Relaxed structures: LiMgBN2

Films of LiMgBN2 with (100) faces were cut to different thicknesses. Each has the bulk's composition, and bare surfaces. The in-plane lattice was held at the bulk's, and all atoms relaxed.

The (100) surface of LiMgBN2 (I-4m2), 3.8 Å film, relaxed in HSE06:
10
Lattice="8.8598 0 0 0 3.7701 0 0 0 14.8892" pbc="T T F"
N 7.959 0 6.409
B 6.619 0 6.536
Li 4.731 1.885 6.582
Mg 8.606 1.885 6.558
N 5.31 0 6.706
N 0.88 1.885 8.183
Li 0.301 0 8.308
Mg 4.176 0 8.331
B 2.189 1.885 8.354
N 3.529 1.885 8.48

The (100) surface of LiMgBN2 (I-4m2), 3.8 Å film, relaxed in PBEsol:
10
Lattice="8.8488 0 0 0 3.7784 0 0 0 14.8892" pbc="T T F"
B 6.612 0 6.523
N 7.965 0 6.457
Li 4.721 1.889 6.502
N 5.288 0 6.629
Mg 8.597 1.889 6.614
Mg 4.173 0 8.275
N 0.863 1.889 8.26
Li 0.296 0 8.387
B 2.188 1.889 8.366
N 3.541 1.889 8.432

The (100) surface of LiMgBN2 (I-4m2), 3.8 Å film, relaxed in r2SCAN:
10
Lattice="8.8584 0 0 0 3.7704 0 0 0 14.8892" pbc="T T F"
N 7.964 0 6.428
B 6.62 0 6.528
Li 4.723 1.885 6.529
Mg 8.607 1.885 6.584
N 5.304 0 6.671
N 0.875 1.885 8.218
Mg 4.178 0 8.305
Li 0.294 0 8.36
B 2.19 1.885 8.362
N 3.535 1.885 8.461

The (100) surface of LiMgBN2 (I-4m2), 7.6 Å film, relaxed in HSE06:
20
Lattice="8.8598 0 0 0 3.7701 0 0 0 18.6677" pbc="T T F"
B 6.657 0 6.494
N 8.011 0 6.453
Li 4.709 1.885 6.486
N 5.344 0 6.598
Mg 8.651 1.885 6.631
Li 0.018 0 8.421
Mg 4.386 0 8.372
N 0.839 1.885 8.379
B 2.177 1.885 8.379
N 3.507 1.885 8.382
Li 4.448 1.885 10.247
N 5.269 0 10.289
B 6.606 0 10.288
N 7.937 0 10.286
Mg 8.816 1.885 10.296
Mg 4.221 0 12.037
N 0.914 1.885 12.07
Li 0.279 0 12.182
B 2.227 1.885 12.174
N 3.581 1.885 12.215

The (100) surface of LiMgBN2 (I-4m2), 7.6 Å film, relaxed in PBEsol:
20
Lattice="8.8488 0 0 0 3.7784 0 0 0 18.6677" pbc="T T F"
N 8.011 0 6.444
B 6.649 0 6.492
Li 4.7 1.889 6.484
N 5.326 0 6.591
Mg 8.638 1.889 6.619
Li 0.019 0 8.415
Mg 4.381 0 8.376
N 0.829 1.889 8.375
B 2.175 1.889 8.38
N 3.515 1.889 8.383
N 5.253 0 10.293
B 6.599 0 10.288
N 7.939 0 10.285
Li 4.444 1.889 10.253
Mg 8.806 1.889 10.292
Mg 4.214 0 12.048
N 0.902 1.889 12.077
Li 0.276 0 12.184
B 2.225 1.889 12.176
N 3.587 1.889 12.223

The (100) surface of LiMgBN2 (I-4m2), 7.6 Å film, relaxed in r2SCAN:
20
Lattice="8.8584 0 0 0 3.7704 0 0 0 18.6677" pbc="T T F"
N 8.016 0 6.449
B 6.66 0 6.496
Li 4.705 1.885 6.477
N 5.344 0 6.601
Mg 8.652 1.885 6.625
Li 0.017 0 8.42
Mg 4.384 0 8.374
N 0.833 1.885 8.379
B 2.174 1.885 8.381
N 3.507 1.885 8.384
Li 4.446 1.885 10.248
N 5.263 0 10.289
B 6.603 0 10.286
N 7.937 0 10.284
Mg 8.813 1.885 10.294
Mg 4.223 0 12.042
N 0.915 1.885 12.067
Li 0.275 0 12.19
B 2.231 1.885 12.172
N 3.587 1.885 12.219

The (100) surface of LiMgBN2 (I-4m2), 11.3 Å film, relaxed in HSE06:
30
Lattice="8.8598 0 0 0 3.7701 0 0 0 22.4461" pbc="T T F"
B 6.688 0 6.498
N 8.043 0 6.455
Li 4.735 1.885 6.493
N 5.375 0 6.604
Mg 8.678 1.885 6.635
Li 0.031 0 8.418
Mg 4.408 0 8.377
N 0.854 1.885 8.397
B 2.193 1.885 8.376
N 3.522 1.885 8.361
N 5.265 0 10.29
B 6.598 0 10.274
N 7.934 0 10.264
Li 4.387 1.885 10.27
Mg 8.812 1.885 10.287
Mg 4.382 0 12.159
Li 8.817 0 12.176
N 0.835 1.885 12.156
B 2.168 1.885 12.172
N 3.504 1.885 12.182
N 5.284 0 14.049
Li 4.461 1.885 14.028
B 6.623 0 14.07
N 7.951 0 14.085
Mg 8.838 1.885 14.069
Mg 4.248 0 15.812
N 0.945 1.885 15.842
B 2.258 1.885 15.948
Li 0.305 0 15.953
N 3.613 1.885 15.991

The (100) surface of LiMgBN2 (I-4m2), 11.3 Å film, relaxed in PBEsol:
30
Lattice="8.8488 0 0 0 3.7784 0 0 0 22.4461" pbc="T T F"
N 8.045 0 6.443
B 6.682 0 6.492
Li 4.728 1.889 6.485
N 5.36 0 6.592
Mg 8.667 1.889 6.621
Li 0.032 0 8.411
Mg 4.404 0 8.374
N 0.844 1.889 8.392
B 2.191 1.889 8.372
N 3.529 1.889 8.355
N 5.246 0 10.29
B 6.588 0 10.272
N 7.933 0 10.26
Li 4.379 1.889 10.27
Mg 8.798 1.889 10.282
Mg 4.374 0 12.164
Li 8.804 0 12.176
N 0.822 1.889 12.156
B 2.164 1.889 12.174
N 3.508 1.889 12.186
Li 4.457 1.889 14.035
N 5.269 0 14.054
B 6.616 0 14.074
N 7.953 0 14.091
Mg 8.828 1.889 14.072
Mg 4.242 0 15.825
N 0.935 1.889 15.854
Li 0.304 0 15.961
B 2.257 1.889 15.954
N 3.62 1.889 16.003

The (100) surface of LiMgBN2 (I-4m2), 11.3 Å film, relaxed in r2SCAN:
30
Lattice="8.8584 0 0 0 3.7704 0 0 0 22.4461" pbc="T T F"
B 6.696 0 6.5
N 8.052 0 6.451
Li 4.735 1.885 6.485
N 5.38 0 6.608
Mg 8.683 1.885 6.631
Li 0.031 0 8.419
Mg 4.407 0 8.377
N 0.85 1.885 8.401
B 2.191 1.885 8.379
N 3.523 1.885 8.359
N 5.256 0 10.292
B 6.592 0 10.275
N 7.93 0 10.262
Li 4.381 1.885 10.27
Mg 8.804 1.885 10.286
Mg 4.375 0 12.16
Li 8.81 0 12.176
N 0.827 1.885 12.154
B 2.162 1.885 12.172
N 3.501 1.885 12.184
N 5.279 0 14.045
Li 4.46 1.885 14.027
B 6.621 0 14.067
N 7.952 0 14.087
Mg 8.837 1.885 14.069
Mg 4.253 0 15.816
N 0.951 1.885 15.838
B 2.266 1.885 15.946
Li 0.306 0 15.962
N 3.623 1.885 15.995

The (100) surface of LiMgBN2 (I-4m2), 15.1 Å film, relaxed in HSE06:
40
Lattice="8.8598 0 0 0 3.7701 0 0 0 26.2246" pbc="T T F"
B 6.709 0 6.503
N 8.064 0 6.459
Li 4.755 1.885 6.499
N 5.397 0 6.61
Mg 8.698 1.885 6.638
Li 0.048 0 8.422
Mg 4.425 0 8.38
N 0.871 1.885 8.405
B 2.21 1.885 8.38
N 3.538 1.885 8.36
N 5.275 0 10.296
B 6.608 0 10.277
N 7.945 0 10.264
Li 4.397 1.885 10.274
Mg 8.82 1.885 10.289
Mg 4.386 0 12.167
Li 8.812 0 12.171
N 0.833 1.885 12.17
B 2.168 1.885 12.169
N 3.501 1.885 12.168
N 5.263 0 14.055
B 6.598 0 14.055
N 7.931 0 14.056
Li 4.383 1.885 14.053
Mg 8.815 1.885 14.058
Mg 4.39 0 15.936
N 0.846 1.885 15.929
B 2.178 1.885 15.947
Li 8.827 0 15.951
N 3.515 1.885 15.961
N 5.301 0 17.82
B 6.639 0 17.845
Li 4.478 1.885 17.803
Mg 8.854 1.885 17.844
N 7.968 0 17.865
Mg 4.268 0 19.586
N 0.967 1.885 19.614
Li 0.325 0 19.726
B 2.279 1.885 19.721
N 3.634 1.885 19.766

The (100) surface of LiMgBN2 (I-4m2), 15.1 Å film, relaxed in PBEsol:
40
Lattice="8.8488 0 0 0 3.7784 0 0 0 26.2246" pbc="T T F"
N 8.063 0 6.443
B 6.7 0 6.492
Li 4.746 1.889 6.486
N 5.378 0 6.593
Mg 8.684 1.889 6.621
Li 0.049 0 8.41
Mg 4.42 0 8.374
N 0.86 1.889 8.395
B 2.208 1.889 8.372
N 3.545 1.889 8.351
N 5.259 0 10.291
B 6.6 0 10.271
N 7.946 0 10.256
Li 4.391 1.889 10.27
Mg 8.808 1.889 10.281
Mg 4.38 0 12.167
Li 8.802 0 12.167
N 0.822 1.889 12.166
B 2.165 1.889 12.167
N 3.508 1.889 12.168
N 5.247 0 14.058
B 6.59 0 14.058
N 7.932 0 14.057
Li 4.377 1.889 14.057
Mg 8.805 1.889 14.058
Mg 4.384 0 15.944
N 0.835 1.889 15.933
Li 8.816 0 15.955
B 2.176 1.889 15.953
N 3.521 1.889 15.968
N 5.285 0 17.83
Li 4.474 1.889 17.814
B 6.632 0 17.853
N 7.969 0 17.873
Mg 8.844 1.889 17.851
Mg 4.26 0 19.603
N 0.954 1.889 19.631
Li 0.321 0 19.739
B 2.276 1.889 19.732
N 3.639 1.889 19.781

The (100) surface of LiMgBN2 (I-4m2), 15.1 Å film, relaxed in r2SCAN:
40
Lattice="8.8584 0 0 0 3.7704 0 0 0 26.2246" pbc="T T F"
B 6.716 0 6.505
N 8.073 0 6.456
Li 4.754 1.885 6.49
N 5.401 0 6.614
Mg 8.702 1.885 6.635
Li 0.049 0 8.423
Mg 4.425 0 8.382
N 0.868 1.885 8.408
B 2.209 1.885 8.383
N 3.54 1.885 8.359
N 5.269 0 10.298
B 6.604 0 10.278
N 7.943 0 10.262
Li 4.394 1.885 10.275
Mg 8.814 1.885 10.288
Mg 4.381 0 12.168
Li 8.808 0 12.17
N 0.827 1.885 12.169
B 2.164 1.885 12.169
N 3.5 1.885 12.169
N 5.256 0 14.055
B 6.593 0 14.055
N 7.929 0 14.055
Li 4.379 1.885 14.054
Mg 8.81 1.885 14.056
Mg 4.385 0 15.936
Li 8.823 0 15.949
N 0.84 1.885 15.926
B 2.175 1.885 15.946
N 3.514 1.885 15.962
N 5.297 0 17.816
B 6.638 0 17.842
Li 4.479 1.885 17.802
Mg 8.854 1.885 17.843
N 7.97 0 17.865
Mg 4.273 0 19.589
N 0.972 1.885 19.61
Li 0.325 0 19.734
B 2.287 1.885 19.719
N 3.644 1.885 19.769
